Computed properties of ScPdSn (F-43m)

This crystal was modelled from ThNiSn (F-43m) by replacing Ni by Pd, then replacing Th by Sc.

We optimised the atoms and lattice with plane-wave r2SCAN in our DFT code, keeping the symmetry. For comparison we relaxed it with PBEsol (VASP), the machine-learned potential MACE-MPA-0 and LDA (our DFT code).

Computing times, on virtual CPUs of a shared Intel Xeon (Granite Rapids) server
Method | k-points | One run
r2SCAN (our DFT code) | 10×10×10 | 33 s on 1 CPU
r2SCAN (VASP) | 10×10×10 | not given
PBEsol (VASP) | 10×10×10 | not given
LDA (our DFT code) | 10×10×10 | 8.6 s on 1 CPU
r2SCAN+rVV10 (VASP) | 10×10×10 | not given
MACE-MPA-0 | n/a | under 1 s on 1 CPU
One run is the wall time to compute the 3-atom cell from scratch, at fixed geometry with those k-points, plus any analysis of its bands, orbitals and charges, which differs between methods.

The density of states is a broadened average over interpolated bands, and can be 20% or more from the value at the Fermi level itself.

Formation energy (eV/atom): r2SCAN gives −0.882, PBEsol gives −0.847, MACE-MPA-0 gives −0.835, LDA gives −0.880
Volume per atom (Å³): r2SCAN gives 21.55, PBEsol gives 21.09, MACE-MPA-0 gives 22.33, LDA gives 20.45
Bulk modulus (GPa): PBEsol gives 105, MACE-MPA-0 gives 77, LDA gives 114
Density of states at E_F (states/eV per atom): r2SCAN gives 0.86, PBEsol gives 0.94, LDA gives 0.95
Shear modulus (GPa): PBEsol gives 35, MACE-MPA-0 gives 28, LDA gives 36
Debye temperature from elasticity (K): PBEsol gives 269, MACE-MPA-0 gives 241, LDA gives 272
Highest phonon at Γ (cm⁻¹): r2SCAN gives 208, PBEsol gives 210, MACE-MPA-0 gives 175, LDA gives 215

It has no band gap in r2SCAN, and the states at the Fermi level are mainly Sc d and Sn p.

A sample of this composition has been made, with a cell that fits P-62c (Mishra et al., 2001).

At 0 K, r2SCAN finds no imaginary vibration at the zone centre.

The crystal is cubic (F-43m). Its primitive cell in POSCAR format:
ScPdSn
1.0
0 3.1855 3.1855
3.1855 0 3.1855
3.1855 3.1855 0
Pd Sn Sc
1 1 1
Direct
0 0 0
0.25 0.25 0.25
0.75 0.75 0.75